Relaxed structures: V4InGeN2

In V4InGeN2, every V atom was replaced by Nb or Ta. Each began in the structure of V4InGeN2, and the atoms and the lattice relaxed within its symmetry.

V4InGeN2 (P-6m2), relaxed in PBEsol (our DFT code):
{"group": "P-6m2", "cell": {"a": 2.975, "c": 12.59}, "sites": [["Ge", "1b", 0, 0, 0.5], ["In", "1e", "2/3", "1/3", 0], ["N", "2h", "1/3", "2/3", 0.2625], ["V", "2g", 0, 0, 0.184], ["V", "2i", "2/3", "1/3", 0.345]]}

V4InGeN2 (P-6m2), relaxed in optB86b-vdW (VASP):
{"group": "P-6m2", "cell": {"a": 3.001, "c": 12.604}, "sites": [["Ge", "1b", 0, 0, 0.5], ["In", "1e", "2/3", "1/3", 0], ["N", "2h", "1/3", "2/3", 0.2627], ["V", "2g", 0, 0, 0.1841], ["V", "2i", "2/3", "1/3", 0.3457]]}

Nb4InGeN2 (P-6m2), relaxed in PBEsol (our DFT code):
{"group": "P-6m2", "cell": {"a": 3.197, "c": 13.16}, "sites": [["Ge", "1b", 0, 0, 0.5], ["In", "1e", "2/3", "1/3", 0], ["N", "2h", "1/3", "2/3", 0.2638], ["Nb", "2g", 0, 0, 0.1804], ["Nb", "2i", "2/3", "1/3", 0.3506]]}

Nb4InGeN2 (P-6m2), relaxed in optB86b-vdW (VASP):
{"group": "P-6m2", "cell": {"a": 3.218, "c": 13.187}, "sites": [["Ge", "1b", 0, 0, 0.5], ["In", "1e", "2/3", "1/3", 0], ["N", "2h", "1/3", "2/3", 0.2641], ["Nb", "2g", 0, 0, 0.1804], ["Nb", "2i", "2/3", "1/3", 0.3513]]}

Ta4InGeN2 (P-6m2), relaxed in PBEsol (our DFT code):
{"group": "P-6m2", "cell": {"a": 3.184, "c": 13.13}, "sites": [["Ge", "1b", 0, 0, 0.5], ["In", "1e", "2/3", "1/3", 0], ["N", "2h", "1/3", "2/3", 0.2647], ["Ta", "2g", 0, 0, 0.1793], ["Ta", "2i", "2/3", "1/3", 0.3515]]}

Ta4InGeN2 (P-6m2), relaxed in optB86b-vdW (VASP):
{"group": "P-6m2", "cell": {"a": 3.207, "c": 13.175}, "sites": [["Ge", "1b", 0, 0, 0.5], ["In", "1e", "2/3", "1/3", 0], ["N", "2h", "1/3", "2/3", 0.2651], ["Ta", "2g", 0, 0, 0.1791], ["Ta", "2i", "2/3", "1/3", 0.3522]]}

Ta4InGeN2 (P-6m2), held on the lattice of V4InGeN2, relaxed in r2SCAN (our DFT code):
{"group": "P-6m2", "cell": {"a": 3.002, "c": 12.605}, "sites": [["Ge", "1b", 0, 0, 0.5], ["In", "1e", "2/3", "1/3", 0], ["N", "2h", "1/3", "2/3", 0.2625], ["Ta", "2g", 0, 0, 0.1716], ["Ta", "2i", "2/3", "1/3", 0.3549]]}

Ta4InGeN2 (P-6m2), held on the lattice of V4InGeN2, relaxed in PBEsol (our DFT code):
{"group": "P-6m2", "cell": {"a": 2.975, "c": 12.59}, "sites": [["Ge", "1b", 0, 0, 0.5], ["In", "1e", "2/3", "1/3", 0], ["N", "2h", "1/3", "2/3", 0.2619], ["Ta", "2g", 0, 0, 0.171], ["Ta", "2i", "2/3", "1/3", 0.3542]]}

Ta4InGeN2 (P-6m2), held on the lattice of V4InGeN2, relaxed in optB86b-vdW (VASP):
{"group": "P-6m2", "cell": {"a": 3.001, "c": 12.603}, "sites": [["Ge", "1b", 0, 0, 0.5], ["In", "1e", "2/3", "1/3", 0], ["N", "2h", "1/3", "2/3", 0.262], ["Ta", "2g", 0, 0, 0.1708], ["Ta", "2i", "2/3", "1/3", 0.3547]]}
